Relaxed structures: SmSF

Films of SmSF with (100) faces were cut to different thicknesses. Each has the bulk's composition, and bare surfaces. The in-plane lattice was held at the bulk's, and all atoms relaxed.

The (100) surface of SmSF (P4/nmm), 3.9 Å film, spin-polarized, relaxed in PBEsol:
6
Lattice="3.8533 0 0 0 6.8327 0 0 0 14.9268" pbc="T T F"
S 0 2.889 6.032
F 1.927 6.273 6.64
Sm 1.927 1.681 7.465
Sm 0 5.152 7.462
F 0 0.56 8.286
S 1.927 3.944 8.895

The (100) surface of SmSF (P4/nmm), 3.9 Å film, spin-polarized, relaxed in r2SCAN:
6
Lattice="3.9137 0 0 0 6.8653 0 0 0 14.9268" pbc="T T F"
S 0 2.927 5.98
F 1.957 6.277 6.7
Sm 1.957 1.711 7.406
Sm 0 5.154 7.52
F 0 0.588 8.227
S 1.957 3.938 8.947

The (100) surface of SmSF (P4/nmm), 5.8 Å film, spin-polarized, relaxed in PBEsol:
9
Lattice="3.8533 0 0 0 6.8327 0 0 0 16.8536" pbc="T T F"
F 1.927 5.909 5.486
Sm 0 5.413 6.537
S 0 2.669 6.552
F 0 0.207 8.427
Sm 1.927 2.081 8.427
S 1.927 4.787 8.427
S 0 2.669 10.302
Sm 0 5.413 10.316
F 1.927 5.909 11.368

The (100) surface of SmSF (P4/nmm), 7.7 Å film, spin-polarized, relaxed in PBEsol:
12
Lattice="3.8533 0 0 0 6.8327 0 0 0 18.7803" pbc="T T F"
F 1.927 5.576 5.604
S 0 2.31 6.498
Sm 0 5.014 6.621
Sm 1.927 1.595 8.328
F 0 6.752 8.315
S 1.927 4.396 8.533
S 0 2.436 10.247
F 1.927 0.08 10.465
Sm 0 5.237 10.453
Sm 1.927 1.819 12.159
S 1.927 4.523 12.282
F 0 1.257 13.177

The (100) surface of SmSF (P4/nmm), 9.6 Å film, spin-polarized, relaxed in PBEsol:
15
Lattice="3.8533 0 0 0 6.8327 0 0 0 20.7071" pbc="T T F"
F 1.927 5.737 5.548
S 0 2.521 6.534
Sm 0 5.223 6.588
F 0 0.138 8.288
Sm 1.927 1.861 8.39
S 1.927 4.62 8.511
F 1.927 0.271 10.354
S 0 2.654 10.354
Sm 0 5.597 10.354
S 1.927 4.62 12.196
Sm 1.927 1.861 12.317
F 0 0.138 12.419
Sm 0 5.223 14.119
S 0 2.521 14.173
F 1.927 5.737 15.159
